Relaxed structures: HfZrTi4N6

One point defect at a time was put into HfZrTi4N6: N vacancy (next to 6 Ti); Ti vacancy (site 1 of 2); O interstitial. The perfect cell has 24 atoms. Its lattice was held, and the atoms relaxed.

HfZrTi4N6 (P-1), relaxed in r2SCAN:
{"group": "P-1", "cell": {"a": 3.08, "b": 5.342, "c": 8.114, "alpha": 109.21, "beta": 100.94, "gamma": 90.0}, "sites": [["Hf", "1e", 0.5, 0.5, 0], ["N", "2i", 0.0891, 0.4262, 0.1781], ["N", "2i", 0.2498, 0.2505, 0.4996], ["N", "2i", 0.4097, 0.0805, 0.8194], ["Ti", "2i", 0.1711, 0.8379, 0.3424], ["Ti", "2i", 0.3292, 0.6627, 0.6581], ["Zr", "1a", 0, 0, 0]]}

HfZrTi4N6 (started in P-1), relaxed in PBEsol (doubtful: it relaxed to a cell whose proportions differ from the given one's by over 8%):
{"group": "C2/m", "cell": {"a": 15.838, "b": 3.058, "c": 5.301, "beta": 109.54}, "sites": [["Hf", "2d", 0, 0.5, 0.5], ["N", "4i", 0.0898, 0, 0.4264], ["N", "4i", 0.0909, 0.5, 0.9207], ["N", "4i", 0.2498, 0, 0.2506], ["Ti", "4i", 0.1708, 0.5, 0.3372], ["Ti", "4i", 0.1711, 0, 0.8378], ["Zr", "2a", 0, 0, 0]]}

A neutral N vacancy (next to 6 Ti) in HfZrTi4N6 (P-1), 24-atom cell, relaxed in r2SCAN:
23
Lattice="0 6.1607 0 1.781 3.0804 -5.0359 -7.9673 1.5402 0.0167" pbc="T T T"
Zr -6.177 4.624 -5.018
Ti -0.911 4.679 -5.009
Ti -3.455 6.156 -4.996
Ti -0.904 7.644 -5.007
Ti -3.532 9.243 -4.95
N -0.083 3.081 -3.792
N -2.648 4.62 -3.775
N -0.088 6.158 -3.784
N -2.648 7.702 -3.775
N -5.204 6.16 -3.692
N -5.205 9.244 -3.706
Ti -1.774 6.159 -2.585
Hf 0.887 1.544 -2.51
Ti -1.846 3.084 -2.543
Ti -4.381 4.563 -2.53
Hf 0.883 4.616 -2.516
Ti -4.389 7.757 -2.532
N -0.988 1.531 -1.311
N -0.983 4.629 -1.31
N -3.537 3.081 -1.249
N -6.092 4.629 -1.238
N -6.096 7.693 -1.238
Zr 0.001 3.077 -0.005

A neutral N vacancy (next to 6 Ti) in HfZrTi4N6 (P-1), 24-atom cell, relaxed in PBEsol (doubtful: it relaxed to a cell whose proportions differ from the given one's by over 8%):
23
Lattice="0 6.1154 0 1.7676 3.0577 -4.9978 -7.9199 1.5288 0.0122" pbc="T T T"
Zr -6.144 4.591 -4.985
Ti -0.905 4.649 -4.968
Ti -3.438 6.111 -4.962
Ti -0.898 7.583 -4.966
Ti -3.519 9.175 -4.914
N -0.096 3.058 -3.774
N -0.095 6.113 -3.762
N -2.634 4.586 -3.749
N -5.166 6.115 -3.666
N -2.634 7.645 -3.749
N -5.172 9.175 -3.683
Ti -1.76 6.114 -2.571
Hf 0.88 1.533 -2.491
Ti -1.836 3.061 -2.525
Ti -4.358 4.525 -2.517
Hf 0.877 4.582 -2.497
Ti -4.366 7.705 -2.519
N -0.992 1.518 -1.301
N -0.989 4.597 -1.3
N -3.517 3.058 -1.241
N -6.046 4.596 -1.225
N -6.048 7.635 -1.225
Zr 0.001 3.054 -0.005

A neutral Ti vacancy (site 1 of 2) in HfZrTi4N6 (P-1), 24-atom cell, relaxed in r2SCAN:
23
Lattice="0 6.1607 0 1.781 3.0804 -5.0359 -7.9673 1.5402 0.0167" pbc="T T T"
Zr -6.114 4.602 -5.006
Ti -3.455 6.165 -4.976
Zr -6.148 7.72 -5.018
N -0.076 3.1 -3.8
N -0.064 6.14 -3.797
N -2.627 4.683 -3.729
N -5.203 6.166 -3.708
N -2.626 7.641 -3.728
N -5.301 9.237 -3.66
Ti -1.88 3.085 -2.613
Ti -4.349 4.622 -2.485
Ti -1.748 6.144 -2.492
Hf -7.008 6.162 -2.453
Ti -4.346 7.698 -2.492
Hf 0.832 7.706 -2.542
N -0.971 1.543 -1.282
N -6.16 4.554 -1.29
N -0.95 4.614 -1.301
N -3.475 6.161 -1.301
N -6.161 7.767 -1.294
N -3.541 3.081 -1.248
Ti -2.777 1.497 -0.01
Ti -2.803 4.667 -0.021

A neutral Ti vacancy (site 1 of 2) in HfZrTi4N6 (P-1), 24-atom cell, relaxed in PBEsol (doubtful: it relaxed to a cell whose proportions differ from the given one's by over 8%):
23
Lattice="0 6.1154 0 1.7676 3.0577 -4.9978 -7.9199 1.5288 0.0122" pbc="T T T"
Zr -6.087 4.569 -4.974
Ti -3.444 6.119 -4.952
Zr -6.114 7.662 -4.983
N -0.087 3.076 -3.776
N -0.075 6.096 -3.776
N -2.617 4.642 -3.707
N -5.165 6.119 -3.683
N -2.616 7.59 -3.707
N -5.251 9.17 -3.637
Ti -1.864 3.061 -2.584
Ti -4.331 4.586 -2.469
Ti -1.744 6.101 -2.479
Ti -4.328 7.644 -2.474
Hf 0.825 7.648 -2.522
Hf -6.974 6.117 -2.443
N -0.976 1.534 -1.274
N -6.105 4.525 -1.272
N -0.958 4.579 -1.292
N -3.463 6.115 -1.288
N -6.106 7.706 -1.276
N -3.521 3.059 -1.241
Ti -2.75 1.491 -0.012
Ti -2.773 4.628 -0.022

A neutral O interstitial in HfZrTi4N6 (P-1), 24-atom cell, relaxed in r2SCAN:
25
Lattice="0 6.1607 0 1.781 3.0804 -5.0359 -7.9673 1.5402 0.0167" pbc="T T T"
Ti -3.413 9.235 -4.975
N -0.078 3.106 -3.798
N -2.662 4.608 -3.785
N -0.077 6.134 -3.793
N -2.651 7.712 -3.779
N -5.265 6.164 -3.724
N -5.199 9.24 -3.48
Hf 0.861 4.619 -2.553
Ti -1.837 3.084 -2.535
Ti -4.352 4.575 -2.453
Ti -1.847 6.158 -2.535
Ti -4.363 7.744 -2.463
Hf 0.878 7.703 -2.526
N -1.164 4.63 -1.376
N -0.983 1.535 -1.285
N -5.978 4.416 -1.302
N -5.979 7.908 -1.305
N -3.506 3.076 -1.233
N -3.559 6.161 -1.237
O -6.974 6.162 -0.591
Zr -0.034 0.017 0
Ti -2.732 1.533 -0.019
Ti -5.228 3.084 -0.013
Zr -0.04 3.066 -0.006
Ti -2.72 4.624 -0.021

A neutral O interstitial in HfZrTi4N6 (P-1), 24-atom cell, relaxed in PBEsol (doubtful: it relaxed to a cell whose proportions differ from the given one's by over 8%):
25
Lattice="0 6.1154 0 1.7676 3.0577 -4.9978 -7.9199 1.5288 0.0122" pbc="T T T"
Zr 1.729 3.08 -4.996
Ti -3.394 9.169 -4.941
N -0.092 3.078 -3.776
N -2.644 4.575 -3.755
N -0.092 6.094 -3.772
N -2.636 7.655 -3.752
N -5.217 6.118 -3.697
N -5.167 9.172 -3.462
Ti -1.826 3.058 -2.518
Hf 0.854 4.585 -2.542
Ti -1.836 6.115 -2.519
Hf 0.865 7.645 -2.507
Ti -4.334 7.679 -2.452
Ti -4.329 4.552 -2.445
N -1.15 4.593 -1.359
N -0.989 1.525 -1.281
N -5.941 4.39 -1.291
N -5.939 7.843 -1.291
N -3.489 3.055 -1.227
N -3.534 6.115 -1.23
O -6.928 6.117 -0.587
Ti -2.712 1.523 -0.019
Zr -0.042 3.037 -0.003
Ti -5.202 3.062 -0.004
Ti -2.706 4.589 -0.019
